Hexagonal Ti3SnN2 from first principles

This crystal was built from Ti3GeN2 (P63/mmc) by replacing Ge by Sn.

Method
r2SCAN: meta-GGA DFT (our DFT code), gave the structure
PBEsol: plane-wave DFT (our DFT code), relaxed for itself

Computing times, on virtual CPUs of a shared AMD EPYC server
Method | k-points | One run
r2SCAN (our DFT code) | 13×13×2 | 43 s on 1 CPU
PBEsol (our DFT code) | 13×13×2 | 31 s on 1 CPU
MS-PBEl (VASP) | 13×13×2 | not given
r2SCAN+SOC (our DFT code) | 13×13×2 | 74 s on 2 CPUs
HSE06 (our DFT code) | 12×12×2 | 39 s on 8 CPUs
One run is the wall time to compute the 12-atom cell from scratch, at fixed geometry with those k-points, plus any analysis of its bands, orbitals and charges, which differs between methods.

The resistivity is only the part that phonons cause in a perfect, ordered crystal, by the Boltzmann equation with harmonic phonons and no thermal expansion. In tests, half of 74 compounds measured 1.1 to 2 times r2SCAN's value, or 1.2 to 2.1 times PBEsol's, in part from their defects. A quarter measured more, carbides often several times as much, and a few about a third less than was computed. With a mean free path under about 3 nm a real metal's resistivity begins to saturate. That is left out, and may be why PBEsol puts titanium's and vanadium's about 25% high. Vanadium's is 60% high in r2SCAN, which makes its coupling too strong. The mean over directions is the inverse of the mean conductivity, and is near a polycrystal's value.

Properties
Property | r2SCAN | PBEsol
Formation energy (eV/atom) | −1.412 | −1.447
Volume per atom (Å³) | 12.60 | 12.36
Resistivity from phonons at 300 K (mean over directions), in μΩ cm | 62.7 | 51.8
Bulk modulus (GPa) | n/a | 178

It has no band gap in r2SCAN, and the states at the Fermi level are mainly Ti d. It has none in HSE06 either.

Stability
At 0 K, r2SCAN finds no imaginary vibration in a supercell of 600 atoms.

Structure
{"space_group": "P63/mmc (No. 194)", "abc_angstrom": [3.056, 3.056, 18.688], "angles": [90, 90, 120], "sites": [["N", "4f", 0.6667, 0.3333, 0.0653], ["Ti", "2a", 0, 0, 0], ["Ti", "4f", 0.3333, 0.6667, 0.1258], ["Sn", "2b", 0, 0, 0.25]]}